Relaxed structures: Zn3SeTe2

One point defect at a time was put into Zn3SeTe2: Zn vacancy (site 4 of 6); Te-on-Se antisite (site 2 of 2); Te vacancy (site 3 of 4). The perfect cell has 36 atoms. Its lattice was held, and the atoms relaxed.

Zn3SeTe2 (P3m1), relaxed in r2SCAN (VASP):
{"group": "P3m1", "cell": {"a": 4.214, "c": 20.758}, "sites": [["Se", "1b", "1/3", "2/3", 0.1189], ["Se", "1c", "2/3", "1/3", 0.9651], ["Te", "1b", "1/3", "2/3", 0.4546], ["Te", "1b", "1/3", "2/3", 0.8005], ["Te", "1c", "2/3", "1/3", 0.2816], ["Te", "1c", "2/3", "1/3", 0.6276], ["Zn", "1b", "1/3", "2/3", 0.0002], ["Zn", "1b", "1/3", "2/3", 0.3273], ["Zn", "1b", "1/3", "2/3", 0.6733], ["Zn", "1c", "2/3", "1/3", 0.1538], ["Zn", "1c", "2/3", "1/3", 0.5005], ["Zn", "1c", "2/3", "1/3", 0.8465]]}

A neutral Zn vacancy (site 4 of 6) in Zn3SeTe2 (P3m1), 36-atom cell, relaxed in r2SCAN (VASP):
{"group": "P31m", "cell": {"a": 7.299, "c": 20.758}, "sites": [["Se", "1a", 0, 0, 0.0345], ["Se", "2b", "1/3", "2/3", 0.0352], ["Se", "3c", 0, 0.3338, 0.8806], ["Te", "1a", 0, 0, 0.3828], ["Te", "1a", 0, 0, 0.7183], ["Te", "2b", "1/3", "2/3", 0.3738], ["Te", "2b", "1/3", "2/3", 0.7168], ["Te", "3c", 0, 0.3107, 0.5434], ["Te", "3c", 0, 0.3327, 0.2007], ["Zn", "1a", 0, 0, 0.1529], ["Zn", "1a", 0, 0, 0.8457], ["Zn", "2b", "1/3", "2/3", 0.1538], ["Zn", "2b", "1/3", "2/3", 0.5024], ["Zn", "2b", "1/3", "2/3", 0.8449], ["Zn", "3c", 0, 0.3199, 0.3284], ["Zn", "3c", 0, 0.3332, 0.6683], ["Zn", "3c", 0, 0.3337, 0.9994]]}

A neutral Zn vacancy (site 4 of 6) in Zn3SeTe2 (P3m1), 36-atom cell, relaxed in PBEsol (VASP):
{"group": "P31m", "cell": {"a": 7.251, "c": 20.626}, "sites": [["Se", "1a", 0, 0, 0.0344], ["Se", "2b", "1/3", "2/3", 0.0354], ["Se", "3c", 0, 0.3342, 0.8801], ["Te", "1a", 0, 0, 0.3855], ["Te", "1a", 0, 0, 0.7183], ["Te", "2b", "1/3", "2/3", 0.3745], ["Te", "2b", "1/3", "2/3", 0.7156], ["Te", "3c", 0, 0.3036, 0.5422], ["Te", "3c", 0, 0.3323, 0.2014], ["Zn", "1a", 0, 0, 0.1531], ["Zn", "1a", 0, 0, 0.8457], ["Zn", "2b", "1/3", "2/3", 0.1543], ["Zn", "2b", "1/3", "2/3", 0.5034], ["Zn", "2b", "1/3", "2/3", 0.844], ["Zn", "3c", 0, 0.3192, 0.3292], ["Zn", "3c", 0, 0.332, 0.6673], ["Zn", "3c", 0, 0.3342, 0.9994]]}

A neutral Te-on-Se antisite (site 2 of 2) in Zn3SeTe2 (P3m1), 36-atom cell, relaxed in r2SCAN (VASP):
{"group": "P31m", "cell": {"a": 7.299, "c": 20.758}, "sites": [["Se", "2b", "1/3", "2/3", 0.0351], ["Se", "3c", 0, 0.3366, 0.8789], ["Te", "1a", 0, 0, 0.0354], ["Te", "1a", 0, 0, 0.3721], ["Te", "1a", 0, 0, 0.7185], ["Te", "2b", "1/3", "2/3", 0.3741], ["Te", "2b", "1/3", "2/3", 0.7165], ["Te", "3c", 0, 0.3321, 0.5453], ["Te", "3c", 0, 0.3371, 0.2015], ["Zn", "1a", 0, 0, 0.1611], ["Zn", "1a", 0, 0, 0.4988], ["Zn", "1a", 0, 0, 0.8462], ["Zn", "2b", "1/3", "2/3", 0.1539], ["Zn", "2b", "1/3", "2/3", 0.5008], ["Zn", "2b", "1/3", "2/3", 0.8435], ["Zn", "3c", 0, 0.3321, 0.672], ["Zn", "3c", 0, 0.3354, 0.3282], ["Zn", "3c", 0, 0.3492, 0.9974]]}

A neutral Te-on-Se antisite (site 2 of 2) in Zn3SeTe2 (P3m1), 36-atom cell, relaxed in PBEsol (VASP):
{"group": "P31m", "cell": {"a": 7.251, "c": 20.626}, "sites": [["Se", "2b", "1/3", "2/3", 0.0349], ["Se", "3c", 0, 0.3364, 0.8787], ["Te", "1a", 0, 0, 0.0353], ["Te", "1a", 0, 0, 0.3719], ["Te", "1a", 0, 0, 0.7188], ["Te", "2b", "1/3", "2/3", 0.3742], ["Te", "2b", "1/3", "2/3", 0.7165], ["Te", "3c", 0, 0.3318, 0.5454], ["Te", "3c", 0, 0.3372, 0.2016], ["Zn", "1a", 0, 0, 0.1611], ["Zn", "1a", 0, 0, 0.4985], ["Zn", "1a", 0, 0, 0.8466], ["Zn", "2b", "1/3", "2/3", 0.1537], ["Zn", "2b", "1/3", "2/3", 0.5009], ["Zn", "2b", "1/3", "2/3", 0.8436], ["Zn", "3c", 0, 0.3317, 0.672], ["Zn", "3c", 0, 0.3358, 0.3282], ["Zn", "3c", 0, 0.3489, 0.9974]]}

A neutral Te vacancy (site 3 of 4) in Zn3SeTe2 (P3m1), 36-atom cell, relaxed in r2SCAN (VASP):
35
Lattice="6.3207 3.6493 0 0 -7.2985 0 0 0 -20.758" pbc="T T T"
Se 4.223 -4.858 -18.285
Se 2.102 -1.233 -18.285
Se 6.302 -1.209 -18.308
Zn 2.103 -6.083 -17.577
Zn 4.216 -2.432 -17.499
Zn 6.318 1.21 -17.499
Te 2.152 1.187 -14.901
Te 0.055 -2.481 -14.799
Te 4.281 -2.461 -14.799
Zn 2.165 -1.21 -13.868
Zn 4.234 2.375 -13.868
Zn 0.1 -4.926 -13.795
Te 2.241 -1.226 -11.194
Te 4.286 2.317 -11.194
Te 0.266 -5.022 -11.105
Zn 0.13 -2.537 -10.34
Zn 4.366 -2.498 -10.34
Zn 2.373 1.06 -9.795
Te 4.094 -2.532 -7.726
Te 0.023 -2.284 -7.726
Zn 2.325 -0.53 -7.186
Zn 3.726 1.896 -7.186
Zn 5.908 -0.981 -6.674
Te 4.069 -4.856 -4.392
Te 2.024 -1.1 -4.392
Te 6.272 -1.191 -4.128
Zn 4.061 -2.407 -3.355
Zn 6.219 1.331 -3.355
Zn 2.118 1.207 -3.188
Se 4.155 -2.423 -0.838
Se 6.28 1.257 -0.838
Se 2.075 -6.067 -0.734
Zn 6.264 -1.187 -0.053
Zn 4.2 -4.833 -0.024
Zn 2.068 -1.225 -0.024

A neutral Te vacancy (site 3 of 4) in Zn3SeTe2 (P3m1), 36-atom cell, relaxed in PBEsol (VASP):
35
Lattice="6.2792 3.6253 0 0 -7.2506 0 0 0 -20.6259" pbc="T T T"
Se 2.094 -1.231 -18.165
Se 6.261 -1.201 -18.198
Se 4.203 2.422 -18.165
Zn 2.09 1.207 -17.472
Zn 0.007 -2.432 -17.372
Zn 4.2 -2.42 -17.372
Te 2.141 1.178 -14.81
Te 0.059 -2.472 -14.684
Te 4.261 -2.445 -14.684
Zn 2.155 -1.198 -13.763
Zn 4.205 2.354 -13.763
Zn 0.115 -4.903 -13.675
Te 2.227 -1.188 -11.102
Te 4.232 2.286 -11.102
Te 0.294 -5.006 -11.004
Zn 0.13 -2.52 -10.293
Zn 4.337 -2.483 -10.293
Zn 2.371 1.045 -9.598
Te 4.051 -2.52 -7.688
Te 0.019 -2.253 -7.688
Zn 2.285 -0.532 -7.168
Zn 3.694 1.907 -7.168
Zn 5.872 -0.977 -6.646
Te 4.036 -4.827 -4.403
Te 2.009 -1.086 -4.403
Te 6.237 -1.187 -4.109
Zn 4.031 -2.394 -3.362
Zn 6.179 1.327 -3.362
Zn 2.112 1.194 -3.171
Se 4.118 -2.405 -0.854
Se 6.233 1.257 -0.854
Se 2.055 -6.023 -0.73
Zn 6.205 -1.169 -0.07
Zn 4.168 -4.797 -0.027
Zn 2.05 -1.215 -0.027
